Relaxed structures: W4Mo

Biaxial strain was applied to W4Mo in the (0001) plane. Positive strain is tensile. Indices refer to the conventional cell of the ordered crystal (R-3m). On the cubic axes of the simpler crystal in which Mo and W aren't told apart, (0001) is of the type {111}. The atoms and the rest of the lattice relaxed, so that the only stress is the imposed one.

W4Mo (R-3m), -1% biaxial strain in the (0001) plane, relaxed in PBEsol:
{"group": "R-3m", "cell": {"a": 4.408, "c": 13.765}, "sites": [["Mo", "3a", 0, 0, 0], ["W", "6c", 0, 0, 0.2], ["W", "6c", 0, 0, 0.3999]]}

W4Mo (R-3m), +1% biaxial strain in the (0001) plane, relaxed in PBEsol:
{"group": "R-3m", "cell": {"a": 4.497, "c": 13.53}, "sites": [["Mo", "3a", 0, 0, 0], ["W", "6c", 0, 0, 0.1998], ["W", "6c", 0, 0, 0.3999]]}

W4Mo (R-3m), +2% biaxial strain in the (0001) plane, relaxed in PBEsol:
{"group": "R-3m", "cell": {"a": 4.542, "c": 13.426}, "sites": [["Mo", "3a", 0, 0, 0], ["W", "6c", 0, 0, 0.1997], ["W", "6c", 0, 0, 0.3998]]}

W4Mo (R-3m), +2% biaxial strain in the (0001) plane, other dimensions held, relaxed in PBEsol:
{"group": "R-3m", "cell": {"a": 4.542, "c": 13.642}, "sites": [["Mo", "3a", 0, 0, 0], ["W", "6c", 0, 0, 0.1999], ["W", "6c", 0, 0, 0.3999]]}
